RbSr2V3O10 (P4/mmm)

The starting structure is that of CsBa2Nb3O10 (P4/mmm), with Nb replaced by V, Ba replaced by Sr, and Cs replaced by Rb.

Method
VASP relaxed the atoms and the lattice in PBE+U, with PBE PAW potentials (O, V_pv, Rb_sv, Sr_sv), a 520 eV cutoff, Gaussian smearing of 0.05 eV, U = 3.25 eV on V d and 6×6×2 k-points along the computed cell's own vectors. r2SCAN was run once at that geometry, with no U, from the same starting spins. The spins are collinear and spin–orbit coupling is left out, so no moment has an orbital part. An atom's moment is the part within a sphere round it, so the atoms' moments needn't add up to the cell's.

Computing times, on virtual CPUs of a shared server
Method | k-points | Work | Runs | Total CPU time
PBE+U (VASP) | 6×6×2 | 1 cell of 16 atoms, relaxed | 4 | 84 min
r2SCAN (VASP) | 6×6×2 | 1 cell of 16 atoms, fixed geometry | 1 | 70 min
A total includes any relaxation, mostly from another method's geometry, and further runs for band edges, spin states, other properties or references, whose cells and meshes can differ.

A machine-learned potential finds that the relaxed structure, once disturbed, distorts and gains about 8 meV per atom or more. The PBE+U formation energy is against the pure elements, each relaxed by the same method but with no U on V. It includes the fitted corrections of Wang et al. (2021) that the Materials Project uses: −0.687 eV for each O and −1.700 eV for each V. In a test on known compounds, such values lay typically 0.05 eV per atom from measured enthalpies, and over 0.18 in one case of ten. It doesn't show whether the crystal is stable against other compounds.

Structure
The crystal is tetragonal, P4/mmm (No. 123), with a = 3.764 Å, c = 15.101 Å. These and the sites are of the conventional cell, and the computed one has 16 atoms.

Element | Site | Position | Spin moment in PBE+U (μB) | Spin moment in r2SCAN (μB)
O | 2g | 0, 0, 0.4018 | 0.00 | 0.00
O | 4i | 0, 1/2, 0.2666 | 0.00 | 0.00
O | 2g | 0, 0, 0.1241 | 0.00 | 0.00
O | 2f | 0, 1/2, 0 | 0.00 | 0.00
V | 2g | 0, 0, 0.2917 | 0.00 | 0.00
V | 1a | 0, 0, 0 | 0.00 | 0.00
Rb | 1d | 1/2, 1/2, 1/2 | 0.00 | 0.00
Sr | 2h | 1/2, 1/2, 0.1432 | 0.00 | 0.00

Results
Property | Method and value
Net spin moment of the 16-atom cell | PBE+U gives 0.00 μB, r2SCAN gives 0.00 μB
Formation energy | PBE+U gives −2.666 eV/atom
Volume | PBE+U gives 13.37 Å³ per atom

In PBE+U the state given has no atom with a moment of 0.1 μB or more, and a gap at the computed k-points. Its spins started with sizes of 3 μB on V. The crystal was first relaxed from a start with parallel spins, and two other patterns of signs were then tried at that geometry. Both ended with much the same moments as the first. An order that wasn't tried may lie lower. The relaxation kept the symmetry of the atoms and their starting spins. Any distortions of under 0.02 Å were then averaged out.